Relaxed structures: BiSb3Se3Te3

In BiSb3Se3Te3, one Sb atom in 9 (next to 2 Se and 4 Te) was replaced by As, Cd or Pb. All runs used one cell of 30 atoms, in which the atoms and the lattice relaxed.

BiSb3Se3Te3 (P1), relaxed in PBE+D3(BJ) (VASP):
30
Lattice="0.8355 -4.1695 -7.1717 9.9075 2.1024 -0.0519 -0.8516 -8.3691 7.1874" pbc="T T T"
Te 10.727 -2.067 -7.174
Sb 8.343 -2.071 -5.066
Te 4.292 -4.171 -4.324
Te 10.323 -4.162 -3.674
Se 6.62 -6.255 -2.903
Se 6.625 -2.076 -2.908
Sb 2.196 -8.36 -2.117
Sb 2.202 -4.18 -2.122
Bi 8.045 -8.344 -1.479
Bi 8.051 -4.165 -1.484
Bi 8.056 0.015 -1.489
Se 3.623 -10.447 -0.788
Se 3.628 -6.268 -0.793
Se 3.634 -2.088 -0.798
Te 9.881 -6.257 0.008
Te 9.886 -2.077 0.002
Se 6.173 -8.344 0.795
Se 6.178 -4.164 0.79
Se 6.183 0.015 0.784
Sb 1.947 -10.45 1.395
Sb 1.952 -6.27 1.39
Sb 1.958 -2.091 1.385
Sb 7.497 -6.261 2.116
Sb 7.502 -2.081 2.111
Te 3.446 -8.36 2.859
Te 3.451 -4.181 2.853
Te 9.477 -8.351 3.509
Te 9.482 -4.172 3.503
Se 5.779 -6.265 4.274
Sb 1.355 -8.37 5.06

As substituting for Sb (next to 2 Se and 4 Te) in BiSb3Se3Te3 (P1), 1 in 9, relaxed in PBE+D3(BJ) (VASP):
30
Lattice="0.8169 -4.1505 -7.1457 9.8882 2.0909 -0.028 -0.8312 -8.3276 7.1596" pbc="T T T"
Te 10.681 -2.064 -7.126
Sb 8.307 -2.068 -5.025
Te 4.17 -4.161 -4.183
Te 0.454 -6.176 -3.569
Te 0.433 -2.136 -3.571
Se 6.627 -6.227 -2.895
Se 6.58 -2.071 -2.875
Sb 2.209 -8.299 -2.12
As 2.229 -4.144 -2.099
Bi 8.02 -8.305 -1.457
Bi 8.015 -4.149 -1.45
Bi 8.008 0.015 -1.466
Se 3.571 -6.076 -0.878
Se 3.559 -2.229 -0.866
Se 3.629 -10.417 -0.769
Te 9.865 -6.229 0.029
Te 0.03 -4.154 -0.019
Se 6.155 -8.283 0.805
Se 6.213 -4.143 0.84
Se 6.144 -0.011 0.837
Sb 1.936 -10.406 1.4
Sb 1.937 -6.208 1.357
Sb 1.896 -2.102 1.39
Sb 7.538 -6.251 2.146
Sb 7.581 -2.044 2.125
Te 3.447 -8.31 2.826
Te 3.451 -4.154 2.838
Te -0.375 -6.244 3.554
Se 5.765 -6.235 4.278
Sb 1.385 -8.366 5.03

Cd substituting for Sb (next to 2 Se and 4 Te) in BiSb3Se3Te3 (P1), 1 in 9, relaxed in PBE+D3(BJ) (VASP):
30
Lattice="0.8032 -4.1355 -7.1193 9.8086 2.1169 -0.0378 -0.8396 -8.3945 7.1869" pbc="T T T"
Te 10.567 -2.007 -7.119
Sb 8.233 -2.055 -4.99
Te 4.179 -4.14 -4.294
Te 0.411 -2.091 -3.585
Te 0.404 -6.214 -3.547
Se 6.487 -6.229 -2.881
Se 6.455 -2.065 -2.856
Sb 2.2 -8.313 -2.069
Cd 2.346 -4.157 -2.028
Bi 7.928 0.017 -1.454
Bi 7.877 -8.308 -1.436
Bi 7.887 -4.149 -1.43
Se 3.591 -2.01 -0.766
Se 3.592 -10.43 -0.747
Se 3.603 -6.309 -0.748
Te 9.751 -6.229 0.027
Te 0.01 -4.184 -0.023
Se 6.104 -4.15 0.842
Se 6.119 0.03 0.809
Se 6.065 -8.361 0.882
Sb 1.904 -10.452 1.433
Sb 1.936 -6.267 1.392
Sb 1.913 -2.067 1.379
Sb 7.529 -2.045 2.124
Sb 7.47 -6.295 2.193
Te 3.46 -4.163 2.814
Te 3.424 -8.36 2.871
Te 9.352 -4.171 3.522
Se 5.661 -6.287 4.292
Sb 1.367 -8.41 5.094

Pb substituting for Sb (next to 2 Se and 4 Te) in BiSb3Se3Te3 (P1), 1 in 9, relaxed in PBE+D3(BJ) (VASP):
30
Lattice="0.8262 -4.1511 -7.1267 9.8634 2.1385 -0.0704 -0.875 -8.4505 7.2072" pbc="T T T"
Te 10.672 -2.001 -7.158
Sb 8.329 -2.039 -5.034
Te 4.353 -4.133 -4.382
Te 10.211 -4.178 -3.668
Se 6.562 -2.057 -2.897
Se 6.498 -6.267 -2.847
Sb 2.187 -8.377 -2.062
Pb 2.275 -4.185 -2.068
Bi 7.963 -4.167 -1.454
Bi 8.004 0.031 -1.481
Bi 7.927 -8.356 -1.448
Se 3.584 -10.475 -0.756
Se 3.664 -6.464 -0.681
Se 3.696 -1.922 -0.745
Te 9.801 -6.265 0.014
Te 9.769 -2.062 0.038
Se 6.077 -4.186 0.795
Se 6.154 0.068 0.764
Se 6.098 -8.417 0.86
Sb 1.918 -10.509 1.443
Sb 1.937 -6.326 1.408
Sb 1.988 -2.051 1.37
Sb 7.438 -6.287 2.14
Sb 7.473 -2.091 2.119
Te 3.447 -4.199 2.831
Te 3.42 -8.409 2.898
Te 9.379 -8.348 3.507
Te 9.362 -4.187 3.493
Se 5.689 -6.314 4.279
Sb 1.348 -8.431 5.101
